Relaxed structures: Pb4S2SeTe

In Pb4S2SeTe, every Pb atom was replaced by Mg, Cd or Sn. Each began in the structure of Pb4S2SeTe, and the atoms and the lattice relaxed within its symmetry.

Sn4S2SeTe (Cmmm), held on the lattice of Pb4S2SeTe, relaxed in PBEsol (GPAW):
{"group": "Cmmm", "cell": {"a": 8.608, "b": 12.188, "c": 4.305}, "sites": [["S", "4e", 0.25, 0.25, 0], ["Se", "2c", 0, 0.5, 0.5], ["Sn", "4g", 0.2391, 0.5, 0], ["Sn", "4j", 0, 0.2549, 0.5], ["Te", "2d", 0, 0, 0.5]]}
